CsKRb2Na4Te4 (I4mm)

CsKRb2Na4Te4 was modelled from CsRbLi2Te2 (P4mm) by replacing 50% of the Cs by K in an ordered pattern, then replacing Li by Na.

How was it computed?
We optimised the atoms and lattice with plane-wave r2SCAN in our DFT code, keeping the symmetry. We then ran G0W0@PBEsol (VASP) on the result. For comparison we relaxed it with PBEsol (our DFT code).

Computing times, on virtual CPUs of a shared AMD EPYC server
Method | k-points | One run
r2SCAN (our DFT code) | 4×4×4 | 1.7 min on 1 CPU
PBEsol (our DFT code) | 4×4×4 | 46 s on 1 CPU
r2SCAN+D4 (our DFT code) | 4×4×4 | 47 s on 1 CPU
ωB97X (VASP) | 2×2×2 | not given
HSE06 (VASP) | 2×2×2 | not given
G0W0@PBEsol (VASP) | 2×2×2 | not given
One run is the wall time to compute the 12-atom cell from scratch, at fixed geometry with those k-points, plus any analysis of its bands, orbitals and charges, which differs between methods.

The G0W0@PBEsol gap is rough, as its basis and k-mesh aren't fully converged. Spin-orbit coupling is left out of the properties listed below, though the crystal holds Te.

Where are the atoms?
{"space_group": "I4mm (No. 107)", "abc_angstrom": [7.347, 7.347, 16.801], "angles": [90, 90, 90], "sites": [["Na", "8c", 0.2476, 0.2476, 0.3295], ["Rb", "4b", 0, 0.5, 0.157], ["Te", "2a", 0, 0, 0.2178], ["Te", "2a", 0, 0, 0.7299], ["Te", "4b", 0, 0.5, 0.4349], ["K", "2a", 0, 0, 0.9967], ["Cs", "2a", 0, 0, 0.5071]]}

What does the calculation predict?
Band gap (eV): r2SCAN gives 2.55, G0W0@PBEsol gives 3.27, PBEsol gives 1.94
Formation energy (eV/atom): r2SCAN gives −1.214, PBEsol gives −0.992
Volume per atom (Å³): r2SCAN gives 37.79, PBEsol gives 36.58
Mean static permittivity: r2SCAN gives 8.1, PBEsol gives 9.0

In r2SCAN the gap is nearly direct; the valence edge is mainly Te p. ωB97X typically makes a semiconductor's gap 4.2 eV too wide. The hybrid ωB97X in the program VASP disagrees on the band gap, giving 6.77 eV.

What is known of its stability?
At 0 K, r2SCAN finds no imaginary vibration at the zone centre.